Pb2InSbO6 (P4/mmm)

This crystal was derived from Pb2GaNbO6 (P4/mmm; itself made from PbTiO3 by substitution) by replacing Nb by V, then replacing V by Sb, then replacing Ga by In.

How was it computed?
The geometry is from PBEsol (Quantum ESPRESSO, 80 Ry cutoff) under symmetry constraints. Single-point runs followed with the hybrid HSE06@PBE (GPAW) and r2SCAN (VASP). Values from the machine-learned potential MACE-MPA-0 follow a separate relaxation.

Computing times, on virtual CPUs of a shared server
Method | k-points | One run
PBEsol (Quantum ESPRESSO) | 7×7×3 | 4.5 min on 2 CPUs
r2SCAN (VASP) | 7×7×3 | not given
HSE06@PBE (GPAW) | 4×4×2 | not given
MACE-MPA-0 | n/a | under 1 s on 1 CPU
One run is the wall time to compute the 10-atom cell from scratch, at fixed geometry with those k-points, plus any analysis of its bands, orbitals and charges, which differs between methods.

A machine-learned potential finds that this structure, once disturbed, distorts and gains at least 52 meV per atom. Spin-orbit coupling is left out of the properties listed below, though the crystal holds Pb.

What does the calculation predict?
Band gap (eV): PBEsol gives 0.48, HSE06@PBE gives 1.95, r2SCAN gives 0.98
Formation energy (eV/atom): PBEsol gives −1.261, MACE-MPA-0 gives −1.398
Volume per atom (Å³): PBEsol gives 13.78, MACE-MPA-0 gives 14.39
Harmonic-mean electron mass (m_e): PBEsol gives 0.305
Highest TO phonon at Γ (cm⁻¹): MACE-MPA-0 gives 682

In PBEsol the gap is indirect; the valence edge is mainly O p.

What is known of its stability?
At 0 K, PBEsol in the program VASP finds it unstable, with imaginary vibration at the zone centre (down to 122i cm⁻¹).

Where are the atoms?
Tetragonal, P4/mmm (No. 123), with a = 4.089 Å, c = 8.241 Å
O 2f (0, 1/2, 0), 2h (1/2, 1/2, 0.234), 2e (0, 1/2, 1/2)
In 1d (1/2, 1/2, 1/2)
Sb 1c (1/2, 1/2, 0)
Pb 2g (0, 0, 0.274)

In has 6 O at 2.04 to 2.19 Å; Sb has 6 O at 1.93 to 2.04 Å.